Trigonal AuCu2In3 from first principles

This crystal was modelled from AuCu2Sn3 (P-3m1; itself made from SnCu by substitution) by replacing Sn by In.

Method
The geometry is from PBEsol (GPAW, 550 eV cutoff) under symmetry constraints. Values from the machine-learned potential PET-OMat-S and LAK (VASP) follow a separate relaxation.

Computing times, on virtual CPUs of a shared server
Method | k-points | One run
PBEsol (GPAW) | 9×9×2 | 1.9 min on 6 CPUs
LAK (VASP) | 9×9×2 | not given
PET-OMat-S | n/a | under 1 s on 1 CPU
One run is the wall time to compute the 12-atom cell from scratch, at fixed geometry with those k-points, plus any analysis of its bands, orbitals and charges, which differs between methods.

The density of states is a broadened average over interpolated bands, and can be 20% or more from the value at the Fermi level itself.

Structure
The crystal is trigonal (P-3m1). Its primitive cell in fractional coordinates:
a, b, c = 4.196, 4.196, 15.287 Å; α, β, γ = 90°, 90°, 120°
Cu 0 0 0.8418
Cu 0 0 0
Cu 0 0 0.1582
Cu 0 0 0.5
In 0.3333 0.6667 0.7644
In 0.6667 0.3333 0.9212
In 0.3333 0.6667 0.0788
In 0.6667 0.3333 0.2356
In 0.3333 0.6667 0.4228
In 0.6667 0.3333 0.5772
Au 0 0 0.6708
Au 0 0 0.3292

Properties
Property | PBEsol | PET-OMat-S | LAK
Formation energy (eV/atom) | −0.080 | −0.066 | n/a
Volume per atom (Å³) | 19.43 | 20.68 | 21.49
Bulk modulus (GPa) | n/a | 65 | n/a
Density of states within 0.4 eV of E_F (states/eV per atom) | 0.42 | n/a | 0.42

It has no band gap in PBEsol.

Stability
At 0 K, PET-OMat-S finds no imaginary vibration in a supercell of 48 atoms.